Relaxed structures: Sr2PtH4

In Sr2PtH4, every Sr atom was replaced by Ca or Ba. Each began in the structure of Sr2PtH4, and the atoms and the lattice relaxed within its symmetry.

Sr2PtH4 (I4/mmm), relaxed in PBEsol (Quantum ESPRESSO):
{"group": "I4/mmm", "cell": {"a": 3.773, "c": 13.78}, "sites": [["H", "4d", 0, 0.5, 0.25], ["H", "4e", 0, 0, 0.1204], ["Pt", "2a", 0, 0, 0], ["Sr", "4e", 0, 0, 0.357]]}

Sr2PtH4 (I4/mmm), relaxed in LDA (GPAW):
{"group": "I4/mmm", "cell": {"a": 3.734, "c": 13.637}, "sites": [["H", "4d", 0, 0.5, 0.25], ["H", "4e", 0, 0, 0.1211], ["Pt", "2a", 0, 0, 0], ["Sr", "4e", 0, 0, 0.3576]]}

Sr2PtH4 (I4/mmm), relaxed in BEEF-vdW (VASP):
{"group": "I4/mmm", "cell": {"a": 3.893, "c": 14.209}, "sites": [["H", "4d", 0, 0.5, 0.25], ["H", "4e", 0, 0, 0.1173], ["Pt", "2a", 0, 0, 0], ["Sr", "4e", 0, 0, 0.3543]]}

Sr2PtH4 (I4/mmm), relaxed in LAK (VASP):
{"group": "I4/mmm", "cell": {"a": 3.892, "c": 14.169}, "sites": [["H", "4d", 0, 0.5, 0.25], ["H", "4e", 0, 0, 0.1168], ["Pt", "2a", 0, 0, 0], ["Sr", "4e", 0, 0, 0.3548]]}

Sr2PtH4 (I4/mmm), relaxed in B3PW91 (VASP):
{"group": "I4/mmm", "cell": {"a": 3.848, "c": 14.079}, "sites": [["H", "4d", 0, 0.5, 0.25], ["H", "4e", 0, 0, 0.1175], ["Pt", "2a", 0, 0, 0], ["Sr", "4e", 0, 0, 0.3549]]}

Ca2PtH4 (I4/mmm), relaxed in HSE06 (VASP):
{"group": "I4/mmm", "cell": {"a": 3.585, "c": 13.448}, "sites": [["Ca", "4e", 0, 0, 0.3517], ["H", "4d", 0, 0.5, 0.25], ["H", "4e", 0, 0, 0.1226], ["Pt", "2a", 0, 0, 0]]}

Ca2PtH4 (I4/mmm), relaxed in PBEsol (Quantum ESPRESSO):
{"group": "I4/mmm", "cell": {"a": 3.508, "c": 13.264}, "sites": [["Ca", "4e", 0, 0, 0.3532], ["H", "4d", 0, 0.5, 0.25], ["H", "4e", 0, 0, 0.1248], ["Pt", "2a", 0, 0, 0]]}

Ca2PtH4 (I4/mmm), relaxed in r2SCAN (VASP):
{"group": "I4/mmm", "cell": {"a": 3.561, "c": 13.451}, "sites": [["Ca", "4e", 0, 0, 0.3525], ["H", "4d", 0, 0.5, 0.25], ["H", "4e", 0, 0, 0.1223], ["Pt", "2a", 0, 0, 0]]}

Ca2PtH4 (I4/mmm), relaxed in LDA (GPAW):
{"group": "I4/mmm", "cell": {"a": 3.468, "c": 13.135}, "sites": [["Ca", "4e", 0, 0, 0.3538], ["H", "4d", 0, 0.5, 0.25], ["H", "4e", 0, 0, 0.1254], ["Pt", "2a", 0, 0, 0]]}

Ca2PtH4 (I4/mmm), relaxed in BEEF-vdW (VASP):
{"group": "I4/mmm", "cell": {"a": 3.624, "c": 13.627}, "sites": [["Ca", "4e", 0, 0, 0.3508], ["H", "4d", 0, 0.5, 0.25], ["H", "4e", 0, 0, 0.1218], ["Pt", "2a", 0, 0, 0]]}

Ca2PtH4 (I4/mmm), relaxed in LAK (VASP):
{"group": "I4/mmm", "cell": {"a": 3.615, "c": 13.534}, "sites": [["Ca", "4e", 0, 0, 0.3509], ["H", "4d", 0, 0.5, 0.25], ["H", "4e", 0, 0, 0.1217], ["Pt", "2a", 0, 0, 0]]}

Ca2PtH4 (I4/mmm), relaxed in B3PW91 (VASP):
{"group": "I4/mmm", "cell": {"a": 3.589, "c": 13.481}, "sites": [["Ca", "4e", 0, 0, 0.3514], ["H", "4d", 0, 0.5, 0.25], ["H", "4e", 0, 0, 0.1223], ["Pt", "2a", 0, 0, 0]]}

Ba2PtH4 (I4/mmm), relaxed in PBEsol (Quantum ESPRESSO) (doubtful: two programs disagree under PBEsol):
{"group": "I4/mmm", "cell": {"a": 4.037, "c": 14.292}, "sites": [["Ba", "4e", 0, 0, 0.3623], ["H", "4d", 0, 0.5, 0.25], ["H", "4e", 0, 0, 0.1164], ["Pt", "2a", 0, 0, 0]]}

Ba2PtH4 (I4/mmm), relaxed in LDA (GPAW):
{"group": "I4/mmm", "cell": {"a": 3.998, "c": 14.114}, "sites": [["Ba", "4e", 0, 0, 0.3632], ["H", "4d", 0, 0.5, 0.25], ["H", "4e", 0, 0, 0.1173], ["Pt", "2a", 0, 0, 0]]}

Ba2PtH4 (I4/mmm), relaxed in BEEF-vdW (VASP):
{"group": "I4/mmm", "cell": {"a": 4.15, "c": 14.757}, "sites": [["Ba", "4e", 0, 0, 0.3593], ["H", "4d", 0, 0.5, 0.25], ["H", "4e", 0, 0, 0.1134], ["Pt", "2a", 0, 0, 0]]}

Ba2PtH4 (I4/mmm), relaxed in LAK (VASP):
{"group": "I4/mmm", "cell": {"a": 4.173, "c": 14.804}, "sites": [["Ba", "4e", 0, 0, 0.3594], ["H", "4d", 0, 0.5, 0.25], ["H", "4e", 0, 0, 0.1122], ["Pt", "2a", 0, 0, 0]]}

Ba2PtH4 (I4/mmm), relaxed in B3PW91 (VASP):
{"group": "I4/mmm", "cell": {"a": 4.107, "c": 14.642}, "sites": [["Ba", "4e", 0, 0, 0.3598], ["H", "4d", 0, 0.5, 0.25], ["H", "4e", 0, 0, 0.1133], ["Pt", "2a", 0, 0, 0]]}

Ba2PtH4 (I4/mmm), held on the lattice of Sr2PtH4, relaxed in HSE06 (VASP):
{"group": "I4/mmm", "cell": {"a": 3.842, "c": 14.041}, "sites": [["Ba", "4e", 0, 0, 0.3628], ["H", "4d", 0, 0.5, 0.25], ["H", "4e", 0, 0, 0.1178], ["Pt", "2a", 0, 0, 0]]}

Ba2PtH4 (I4/mmm), held on the lattice of Sr2PtH4, relaxed in PBEsol (Quantum ESPRESSO):
{"group": "I4/mmm", "cell": {"a": 3.773, "c": 13.781}, "sites": [["Ba", "4e", 0, 0, 0.3647], ["H", "4d", 0, 0.5, 0.25], ["H", "4e", 0, 0, 0.1205], ["Pt", "2a", 0, 0, 0]]}

Ba2PtH4 (I4/mmm), held on the lattice of Sr2PtH4, relaxed in LDA (GPAW):
{"group": "I4/mmm", "cell": {"a": 3.734, "c": 13.638}, "sites": [["Ba", "4e", 0, 0, 0.3654], ["H", "4d", 0, 0.5, 0.25], ["H", "4e", 0, 0, 0.1213], ["Pt", "2a", 0, 0, 0]]}

Ba2PtH4 (I4/mmm), held on the lattice of Sr2PtH4, relaxed in BEEF-vdW (VASP):
{"group": "I4/mmm", "cell": {"a": 3.893, "c": 14.209}, "sites": [["Ba", "4e", 0, 0, 0.362], ["H", "4d", 0, 0.5, 0.25], ["H", "4e", 0, 0, 0.1174], ["Pt", "2a", 0, 0, 0]]}

Ba2PtH4 (I4/mmm), held on the lattice of Sr2PtH4, relaxed in LAK (VASP):
{"group": "I4/mmm", "cell": {"a": 3.892, "c": 14.167}, "sites": [["Ba", "4e", 0, 0, 0.3621], ["H", "4d", 0, 0.5, 0.25], ["H", "4e", 0, 0, 0.1167], ["Pt", "2a", 0, 0, 0]]}

Ba2PtH4 (I4/mmm), held on the lattice of Sr2PtH4, relaxed in B3PW91 (VASP):
{"group": "I4/mmm", "cell": {"a": 3.848, "c": 14.079}, "sites": [["Ba", "4e", 0, 0, 0.3624], ["H", "4d", 0, 0.5, 0.25], ["H", "4e", 0, 0, 0.1175], ["Pt", "2a", 0, 0, 0]]}
